Relaxed structures: MgCd5Te6

In MgCd5Te6, one Cd atom in 10 (site 3 of 3) was replaced by Zn, In or Bi. All runs used one cell of 24 atoms, in which the atoms and the lattice relaxed.

MgCd5Te6 (P2), relaxed in r2SCAN:
{"group": "P2", "cell": {"a": 6.567, "b": 6.567, "c": 10.288, "beta": 108.59}, "sites": [["Cd", "1c", 0.5, 0.4999, 0], ["Cd", "2e", 0.1661, 0.5, 0.3323], ["Cd", "2e", 0.3337, 0.0001, 0.6675], ["Mg", "1a", 0, 0.9998, 0], ["Te", "1b", 0, 0.7498, 0.5], ["Te", "1d", 0.5, 0.2504, 0.5], ["Te", "2e", 0.1651, 0.2472, 0.8357], ["Te", "2e", 0.3296, 0.7527, 0.1643]]}

MgCd5Te6 (P2), relaxed in PBEsol:
{"group": "P2", "cell": {"a": 6.514, "b": 6.513, "c": 10.17, "beta": 108.64}, "sites": [["Cd", "1c", 0.5, 0.4999, 0], ["Cd", "2e", 0.1663, 0.5, 0.3327], ["Cd", "2e", 0.3336, 0.0001, 0.6671], ["Mg", "1a", 0, 0.9997, 0], ["Te", "1b", 0, 0.75, 0.5], ["Te", "1d", 0.5, 0.2503, 0.5], ["Te", "2e", 0.1658, 0.2484, 0.8348], ["Te", "2e", 0.3313, 0.7515, 0.1653]]}

Zn substituting for Cd (site 3 of 3) in MgCd5Te6 (P2), 1 in 10, relaxed in r2SCAN:
24
Lattice="6.5324 0.0005 6.5324 -6.5324 -0.0005 6.5324 3.2654 -9.6885 0" pbc="T T T"
Mg 3.263 -9.682 0.001
Te 1.649 -4.895 1.624
Cd 3.303 -6.514 3.262
Cd 0.039 -3.234 3.271
Cd -3.266 0 3.266
Zn 3.266 0 3.265
Te 1.686 -1.503 4.831
Te 1.649 -8.098 4.926
Te -1.633 -4.845 4.921
Te 4.899 -4.844 4.891
Cd 6.536 -6.504 6.495
Cd 3.262 -3.184 6.495
Mg 0.003 -0.007 6.534
Cd -0.006 -6.489 6.569
Cd -3.261 -3.2 6.569
Te -1.57 -8.196 8.22
Te 4.871 -8.087 8.155
Te 1.616 -4.794 8.157
Te 4.927 -1.601 8.155
Te -1.697 -1.493 8.22
Cd 3.227 -6.455 9.803
Cd -0.037 -3.175 9.794
Te 1.58 -8.186 11.363
Te 1.616 -1.59 11.458

Zn substituting for Cd (site 3 of 3) in MgCd5Te6 (P2), 1 in 10, relaxed in PBEsol:
24
Lattice="6.4833 0.0013 6.4834 -6.4833 -0.0013 6.4834 3.2397 -9.5669 0" pbc="T T T"
Mg 3.236 -9.556 0.002
Te 1.636 -4.833 1.609
Cd 3.276 -6.426 3.237
Cd 0.037 -3.2 3.246
Cd -3.242 -0.001 3.242
Zn 3.242 0.001 3.241
Te 1.678 -1.494 4.787
Te 1.63 -7.99 4.882
Te -1.622 -4.784 4.886
Te 4.861 -4.783 4.857
Cd 6.486 -6.421 6.447
Cd 3.236 -3.145 6.447
Cd -0.007 -6.406 6.519
Cd -3.236 -3.163 6.519
Mg 0.004 -0.011 6.485
Te 4.84 -7.977 8.102
Te 1.603 -4.734 8.092
Te 4.883 -1.588 8.102
Te -1.553 -8.084 8.166
Te -1.691 -1.484 8.166
Cd 3.203 -6.367 9.729
Cd -0.036 -3.141 9.72
Te 1.561 -8.073 11.27
Te 1.61 -1.577 11.365

In substituting for Cd (site 3 of 3) in MgCd5Te6 (P2), 1 in 10, spin-polarized, relaxed in r2SCAN:
24
Lattice="6.5974 -0.0018 6.6004 -6.5974 0.0018 6.6004 3.3012 -9.8036 0" pbc="T T T"
Mg 0.008 -0.017 0.005
Te 1.642 -4.857 1.657
Cd 3.267 -6.517 3.297
Cd -0.027 -3.241 3.292
In 3.299 -0.001 3.329
Te -1.648 -4.901 4.917
Te 4.949 -4.903 4.941
Te 1.665 -8.191 4.961
Te 1.572 -1.673 5.044
Mg 3.293 -9.786 6.606
Cd -0.003 -6.523 6.566
Cd 6.595 -6.506 6.627
Cd -3.293 -3.279 6.566
Cd 3.303 -3.3 6.627
Te 4.946 -8.198 8.223
Te -1.715 -8.135 8.189
Te -1.582 -1.667 8.189
Te 4.952 -1.607 8.223
Te 1.659 -4.947 8.258
Cd 3.328 -6.563 9.893
Cd 0.034 -3.286 9.897
Cd 3.299 -0.001 9.895
Te 1.729 -8.131 11.645
Te 1.636 -1.613 11.562

In substituting for Cd (site 3 of 3) in MgCd5Te6 (P2), 1 in 10, spin-polarized, relaxed in PBEsol:
24
Lattice="6.5495 0.0111 6.5477 -6.5495 -0.0111 6.5477 3.2581 -9.6727 0" pbc="T T T"
Mg 0.007 -0.043 0.007
Te 1.629 -4.823 1.639
Cd 3.245 -6.44 3.287
Cd -0.03 -3.228 3.258
Cd -3.275 -0.006 3.275
In 3.275 0.006 3.299
Te 1.626 -8.075 4.911
Te -1.646 -4.842 4.901
Te 4.904 -4.831 4.9
Te 1.566 -1.642 4.977
Cd 0.004 -6.441 6.528
Cd -3.295 -3.243 6.528
Mg 3.251 -9.63 6.554
Cd 6.526 -6.416 6.567
Cd 3.281 -3.245 6.567
Te -1.7 -8.046 8.126
Te -1.591 -1.637 8.126
Te 4.902 -8.07 8.169
Te 1.629 -4.85 8.186
Te 4.905 -1.592 8.169
Cd 3.288 -6.445 9.805
Cd 0.013 -3.233 9.835
Te 1.692 -8.031 11.525
Te 1.632 -1.598 11.458

Bi substituting for Cd (site 3 of 3) in MgCd5Te6 (P2), 1 in 10, spin-polarized, relaxed in r2SCAN:
24
Lattice="6.6662 -0.0048 6.6577 -6.6662 0.0048 6.6577 3.3403 -9.7406 0" pbc="T T T"
Te 1.669 -4.791 1.686
Cd 3.287 -6.459 3.336
Cd -0.038 -3.219 3.335
Te 1.673 -8.125 4.994
Te -1.663 -4.868 4.977
Te 5.003 -4.873 4.98
Te 1.54 -1.671 5.158
Cd -0.002 -6.488 6.622
Cd -3.324 -3.248 6.622
Mg 3.356 -9.63 6.654
Cd 6.676 -6.43 6.701
Cd 3.331 -3.315 6.701
Mg 6.65 -0.115 6.654
Te -1.849 -8.052 8.164
Te -1.477 -1.684 8.164
Te 5.026 -8.115 8.308
Te 1.671 -4.95 8.344
Te 4.98 -1.63 8.308
Cd 3.379 -6.521 9.993
Cd 0.053 -3.282 9.993
Bi -3.333 0.002 9.96
Cd 3.333 -0.002 9.979
Te 1.667 -1.616 11.652
Te 1.8 -8.07 11.815

Bi substituting for Cd (site 3 of 3) in MgCd5Te6 (P2), 1 in 10, spin-polarized, relaxed in PBEsol:
24
Lattice="6.6083 -0.0043 6.5999 -6.6083 0.0043 6.5999 3.3107 -9.635 0" pbc="T T T"
Te 1.656 -4.743 1.668
Cd 3.261 -6.383 3.31
Cd -0.036 -3.193 3.304
Te 1.647 -8.025 4.939
Te -1.649 -4.815 4.938
Te 4.96 -4.82 4.941
Te 1.528 -1.665 5.11
Mg 3.325 -9.513 6.596
Cd 0 -6.413 6.567
Cd 6.616 -6.36 6.641
Cd 3.303 -3.28 6.641
Cd -3.297 -3.218 6.567
Mg 6.594 -0.126 6.596
Te -1.83 -7.951 8.095
Te -1.467 -1.68 8.095
Te 4.991 -8.017 8.247
Te 4.928 -1.623 8.247
Te 1.655 -4.892 8.268
Cd 3.347 -6.442 9.904
Cd 0.05 -3.252 9.91
Bi -3.304 0.002 9.875
Cd 3.304 -0.002 9.892
Te 1.664 -1.61 11.539
Te 1.783 -7.97 11.709
